Relaxed structures: SnGe

One point defect at a time was put into SnGe: Sn vacancy (next to 3 Ge and 1 Sn); Ge-on-Sn antisite (next to 3 Ge and 1 Sn); H interstitial. The perfect cell has 36 atoms. Its lattice was held, and the atoms relaxed.

SnGe (Cm), relaxed in LDA (CP2K):
{"group": "Cm", "cell": {"a": 14.061, "b": 4.249, "c": 6.018, "beta": 115.0}, "sites": [["Ge", "2a", 0.1688, 0, 0.8979], ["Ge", "2a", 0.1741, 0.5, 0.6841], ["Ge", "2a", 0.3245, 0.5, 0.5855], ["Sn", "2a", 0.0011, 0, 0.9795], ["Sn", "2a", 0.0073, 0.5, 0.2687], ["Sn", "2a", 0.3241, 0, 0.3342]]}

A neutral Ge-on-Sn antisite (next to 3 Ge and 1 Sn) in SnGe (Cm), 36-atom cell, relaxed in r2SCAN (our DFT code):
36
Lattice="7.197 6.4878 -0.0139 -7.197 6.4878 0.0139 -5.2555 0 11.0978" pbc="T T T"
Sn -0.754 2.149 1.408
Sn -0.754 6.501 1.408
Sn -0.787 10.813 1.412
Ge 3.787 4.325 1.844
Ge -3.379 6.473 1.836
Ge 3.818 8.665 1.822
Ge -3.882 4.325 3.109
Ge 3.294 6.492 3.086
Ge -3.903 8.646 3.1
Sn -6.464 4.325 3.823
Sn 0.736 6.492 3.812
Sn -6.461 8.646 3.826
Ge 0.102 4.325 5.211
Ge -7.141 6.49 5.218
Ge 0.056 8.648 5.204
Sn -2.56 4.325 5.418
Sn 4.601 6.485 5.417
Sn -2.596 8.654 5.431
Sn -3.437 2.178 6.97
Sn -3.437 6.473 6.97
Sn -3.333 10.813 7.069
Ge 1.215 4.325 7.419
Ge -6.063 6.474 7.435
Ge 1.134 8.665 7.421
Ge 0.665 6.483 8.648
Ge -6.66 4.325 8.699
Ge -6.532 8.655 8.662
Sn -1.901 6.512 9.35
Ge -9.09 4.325 9.377
Sn -9.098 8.627 9.364
Ge -2.578 4.325 10.732
Ge -9.714 6.385 10.693
Ge -2.517 8.753 10.679
Sn -5.177 8.671 10.946
Sn -5.177 12.955 10.946
Sn -5.235 4.325 10.952

A neutral Ge-on-Sn antisite (next to 3 Ge and 1 Sn) in SnGe (Cm), 36-atom cell, relaxed in PBEsol (our DFT code):
36
Lattice="7.1839 6.4607 -0.0185 -7.1839 6.4607 0.0185 -5.253 0 11.0836" pbc="T T T"
Sn -0.756 2.14 1.41
Sn -0.756 6.474 1.41
Sn -0.789 10.768 1.412
Ge 3.777 4.307 1.841
Ge -3.376 6.447 1.837
Ge 3.808 8.628 1.818
Ge -3.875 4.307 3.107
Ge 3.288 6.465 3.078
Ge -3.896 8.609 3.097
Sn -6.453 4.307 3.819
Sn 0.734 6.465 3.803
Sn -6.45 8.61 3.822
Ge 0.098 4.307 5.202
Ge -7.134 6.463 5.213
Ge 0.05 8.612 5.195
Sn -2.556 4.307 5.409
Sn 4.589 6.457 5.404
Sn -2.595 8.618 5.422
Sn -3.439 2.169 6.965
Sn -3.439 6.445 6.965
Sn -3.333 10.768 7.065
Ge 1.208 4.307 7.409
Ge -6.06 6.445 7.431
Ge 1.124 8.63 7.413
Ge 0.66 6.456 8.633
Ge -6.653 4.307 8.689
Ge -6.524 8.619 8.651
Sn -1.902 6.485 9.334
Ge -9.078 4.307 9.366
Sn -9.086 8.59 9.353
Ge -2.581 4.307 10.715
Ge -9.702 6.358 10.681
Ge -2.519 8.717 10.663
Sn -5.232 4.307 10.934
Sn -5.171 8.634 10.929
Sn -5.171 12.902 10.929

A neutral Ge-on-Sn antisite (next to 3 Ge and 1 Sn) in SnGe (Cm), 36-atom cell, relaxed in LDA (CP2K):
36
Lattice="7.0626 6.3735 -0.0178 -7.0626 6.3735 0.0178 -5.1637 0 10.8714" pbc="T T T"
Sn -0.735 2.112 1.375
Sn -0.735 6.386 1.375
Sn -0.766 10.623 1.378
Ge 3.722 4.249 1.806
Ge -3.312 6.361 1.803
Ge 3.751 8.511 1.785
Ge 3.23 6.377 3.025
Ge -3.832 8.495 3.043
Ge -3.813 4.249 3.051
Sn -6.349 4.249 3.741
Sn 0.716 6.377 3.726
Sn -6.346 8.494 3.743
Ge 0.09 4.249 5.095
Ge -7.014 6.376 5.107
Ge 0.048 8.496 5.09
Sn -2.522 4.249 5.319
Sn 4.508 6.371 5.314
Sn -2.554 8.501 5.332
Sn -3.367 2.139 6.824
Sn -3.367 6.359 6.824
Sn -3.274 10.623 6.914
Ge 1.191 4.249 7.265
Ge -5.946 6.36 7.286
Ge 1.116 8.512 7.268
Ge -6.537 4.249 8.524
Ge 0.647 6.369 8.472
Ge -6.416 8.503 8.489
Ge -8.928 4.249 9.183
Sn -1.874 6.397 9.153
Sn -8.936 8.475 9.171
Ge -2.54 4.249 10.507
Ge -9.544 6.276 10.475
Ge -2.482 8.595 10.457
Sn -5.149 4.249 10.739
Sn -5.092 8.517 10.734
Sn -5.092 12.728 10.734

A neutral H interstitial in SnGe (Cm), 36-atom cell, relaxed in r2SCAN (our DFT code):
37
Lattice="7.197 6.4878 -0.0139 -7.197 6.4878 0.0139 -5.2555 0 11.0978" pbc="T T T"
Sn -0.758 2.162 1.421
Sn -0.81 6.488 1.402
Sn -0.758 10.813 1.421
Ge 3.82 4.329 1.845
Ge 3.82 8.646 1.845
Ge -3.415 6.488 1.87
Ge -3.861 4.316 3.127
Ge 3.276 6.488 3.065
Ge -3.861 8.659 3.127
Sn -6.428 4.303 3.814
Sn 0.72 6.488 3.782
Sn -6.428 8.672 3.814
Ge -7.132 6.488 5.125
Ge 0.08 4.336 5.204
Ge 0.08 8.64 5.204
Sn 4.623 6.488 5.327
Sn -2.567 4.423 5.453
Sn -2.567 8.553 5.453
Sn -3.36 2.168 6.938
Sn -3.36 10.808 6.938
Sn -3.69 6.488 7.028
Ge 1.222 4.361 7.393
Ge 1.222 8.615 7.393
Ge -6.677 6.488 7.537
H -8.244 6.488 7.904
Ge 0.679 6.488 8.642
Ge -6.521 4.231 8.682
Ge -6.521 8.745 8.682
Sn -1.917 6.488 9.272
Sn -9.091 4.294 9.378
Sn -9.091 8.682 9.378
Ge -2.543 4.358 10.743
Ge -9.737 6.488 10.747
Ge -2.543 8.617 10.743
Sn -5.186 0 10.951
Sn -5.181 4.326 10.96
Sn -5.181 8.649 10.96

A neutral H interstitial in SnGe (Cm), 36-atom cell, relaxed in PBEsol (our DFT code):
37
Lattice="7.1839 6.4607 -0.0185 -7.1839 6.4607 0.0185 -5.253 0 11.0836" pbc="T T T"
Sn -0.751 2.153 1.421
Sn -0.817 6.461 1.408
Sn -0.751 10.769 1.421
Ge 3.82 4.311 1.841
Ge 3.82 8.611 1.841
Ge -3.418 6.461 1.875
Ge -3.845 4.296 3.127
Ge 3.272 6.461 3.051
Ge -3.845 8.625 3.127
Sn -6.408 4.277 3.812
Sn 0.723 6.461 3.775
Sn -6.408 8.644 3.812
Ge -7.107 6.461 5.119
Ge 0.072 4.321 5.199
Ge 0.072 8.601 5.199
Sn 4.625 6.461 5.306
Sn -2.565 4.436 5.455
Sn -2.565 8.485 5.455
Sn -3.349 2.164 6.92
Sn -3.349 10.757 6.92
Sn -3.761 6.461 7.038
Ge 1.228 4.343 7.381
Ge 1.228 8.579 7.381
Ge -6.722 6.461 7.546
H -8.319 6.461 7.902
Ge 0.672 6.461 8.626
Ge -6.507 4.213 8.675
Ge -6.507 8.708 8.675
Sn -1.921 6.461 9.232
Sn -9.074 4.276 9.363
Sn -9.074 8.645 9.363
Ge -2.536 4.346 10.722
Ge -9.723 6.461 10.729
Ge -2.536 8.575 10.722
Sn -5.167 4.314 10.949
Sn -12.361 6.461 10.95
Sn -5.167 8.607 10.949

A neutral H interstitial in SnGe (Cm), 36-atom cell, relaxed in LDA (CP2K):
37
Lattice="7.0626 6.3735 -0.0178 -7.0626 6.3735 0.0178 -5.1637 0 10.8714" pbc="T T T"
Sn -0.737 2.122 1.389
Sn -0.789 6.374 1.368
Sn -0.737 10.625 1.389
Ge 3.755 4.253 1.804
Ge -3.346 6.374 1.838
Ge 3.755 8.494 1.804
Ge 3.213 6.374 3.002
Ge -3.791 4.238 3.067
Ge -3.791 8.509 3.067
Sn -6.312 4.226 3.733
Sn 0.701 6.374 3.698
Sn -6.312 8.521 3.733
Ge -6.993 6.374 5.019
Ge 0.067 4.261 5.091
Ge 0.067 8.487 5.091
Sn 4.538 6.374 5.22
Sn -2.535 4.342 5.356
Sn -2.535 8.405 5.356
Sn -3.294 2.125 6.786
Sn -3.294 10.622 6.786
Sn -3.627 6.374 6.88
Ge 1.202 4.287 7.24
Ge 1.202 8.46 7.24
Ge -6.555 6.374 7.392
H -8.112 6.374 7.762
Ge -6.395 4.154 8.509
Ge 0.656 6.374 8.466
Ge -6.395 8.593 8.509
Sn -1.897 6.374 9.078
Sn -8.925 4.223 9.178
Sn -8.925 8.524 9.178
Ge -2.505 4.276 10.514
Ge -9.565 6.374 10.525
Ge -2.505 8.471 10.514
Sn 1.961 6.374 10.72
Sn -5.094 4.249 10.751
Sn -5.094 8.498 10.751
